Relaxed structures: BaRh2Zn

In BaRh2Zn, every Zn atom was replaced by Cu, Ga or In. Each began in the structure of BaRh2Zn, and the atoms and the lattice relaxed within its symmetry.

BaRh2Zn (R-3m), relaxed in rev-vdW-DF2 (VASP):
{"group": "R-3m", "cell": {"a": 4.458, "c": 16.332}, "sites": [["Ba", "3a", 0, 0, 0], ["Rh", "6c", 0, 0, 0.178], ["Zn", "3b", 0, 0, 0.5]]}

BaRh2Zn (R-3m), relaxed in MS-PBEl (VASP):
{"group": "R-3m", "cell": {"a": 4.451, "c": 16.573}, "sites": [["Ba", "3a", 0, 0, 0], ["Rh", "6c", 0, 0, 0.1759], ["Zn", "3b", 0, 0, 0.5]]}

BaRh2Zn (R-3m), relaxed in r2SCAN+D3(BJ) (our DFT code):
{"group": "R-3m", "cell": {"a": 4.432, "c": 16.297}, "sites": [["Ba", "3a", 0, 0, 0], ["Rh", "6c", 0, 0, 0.1769], ["Zn", "3b", 0, 0, 0.5]]}

BaRh2Cu (R-3m), relaxed in PBEsol (our DFT code):
{"group": "R-3m", "cell": {"a": 4.351, "c": 16.192}, "sites": [["Ba", "3a", 0, 0, 0], ["Cu", "3b", 0, 0, 0.5], ["Rh", "6c", 0, 0, 0.1794]]}

BaRh2Cu (R-3m), relaxed in rev-vdW-DF2 (VASP):
{"group": "R-3m", "cell": {"a": 4.384, "c": 16.274}, "sites": [["Ba", "3a", 0, 0, 0], ["Cu", "3b", 0, 0, 0.5], ["Rh", "6c", 0, 0, 0.1808]]}

BaRh2Cu (R-3m), relaxed in MS-PBEl (VASP):
{"group": "R-3m", "cell": {"a": 4.379, "c": 16.535}, "sites": [["Ba", "3a", 0, 0, 0], ["Cu", "3b", 0, 0, 0.5], ["Rh", "6c", 0, 0, 0.1784]]}

BaRh2Cu (R-3m), relaxed in r2SCAN+D3(BJ) (our DFT code):
{"group": "R-3m", "cell": {"a": 4.36, "c": 16.248}, "sites": [["Ba", "3a", 0, 0, 0], ["Cu", "3b", 0, 0, 0.5], ["Rh", "6c", 0, 0, 0.1799]]}

BaRh2Cu (R-3m), relaxed in HSE06 (our DFT code):
{"group": "R-3m", "cell": {"a": 4.406, "c": 16.137}, "sites": [["Ba", "3a", 0, 0, 0], ["Cu", "3b", 0, 0, 0.5], ["Rh", "6c", 0, 0, 0.1788]]}

BaRh2Ga (R-3m), relaxed in PBEsol (our DFT code):
{"group": "R-3m", "cell": {"a": 4.413, "c": 16.469}, "sites": [["Ba", "3a", 0, 0, 0], ["Ga", "3b", 0, 0, 0.5], ["Rh", "6c", 0, 0, 0.1794]]}

BaRh2Ga (R-3m), relaxed in rev-vdW-DF2 (VASP):
{"group": "R-3m", "cell": {"a": 4.441, "c": 16.557}, "sites": [["Ba", "3a", 0, 0, 0], ["Ga", "3b", 0, 0, 0.5], ["Rh", "6c", 0, 0, 0.1809]]}

BaRh2Ga (R-3m), relaxed in MS-PBEl (VASP):
{"group": "R-3m", "cell": {"a": 4.44, "c": 16.846}, "sites": [["Ba", "3a", 0, 0, 0], ["Ga", "3b", 0, 0, 0.5], ["Rh", "6c", 0, 0, 0.1782]]}

BaRh2Ga (R-3m), relaxed in r2SCAN+D3(BJ) (our DFT code):
{"group": "R-3m", "cell": {"a": 4.425, "c": 16.571}, "sites": [["Ba", "3a", 0, 0, 0], ["Ga", "3b", 0, 0, 0.5], ["Rh", "6c", 0, 0, 0.179]]}

BaRh2Ga (R-3m), relaxed in HSE06 (our DFT code):
{"group": "R-3m", "cell": {"a": 4.451, "c": 16.614}, "sites": [["Ba", "3a", 0, 0, 0], ["Ga", "3b", 0, 0, 0.5], ["Rh", "6c", 0, 0, 0.1766]]}

BaRh2In (R-3m), relaxed in rev-vdW-DF2 (VASP):
{"group": "R-3m", "cell": {"a": 4.651, "c": 16.38}, "sites": [["Ba", "3a", 0, 0, 0], ["In", "3b", 0, 0, 0.5], ["Rh", "6c", 0, 0, 0.1807]]}

BaRh2In (R-3m), relaxed in MS-PBEl (VASP):
{"group": "R-3m", "cell": {"a": 4.65, "c": 16.743}, "sites": [["Ba", "3a", 0, 0, 0], ["In", "3b", 0, 0, 0.5], ["Rh", "6c", 0, 0, 0.1769]]}

BaRh2In (R-3m), relaxed in r2SCAN+D3(BJ) (our DFT code):
{"group": "R-3m", "cell": {"a": 4.634, "c": 16.418}, "sites": [["Ba", "3a", 0, 0, 0], ["In", "3b", 0, 0, 0.5], ["Rh", "6c", 0, 0, 0.1783]]}

BaRh2In (R-3m), relaxed in HSE06 (our DFT code):
{"group": "R-3m", "cell": {"a": 4.652, "c": 16.529}, "sites": [["Ba", "3a", 0, 0, 0], ["In", "3b", 0, 0, 0.5], ["Rh", "6c", 0, 0, 0.1763]]}
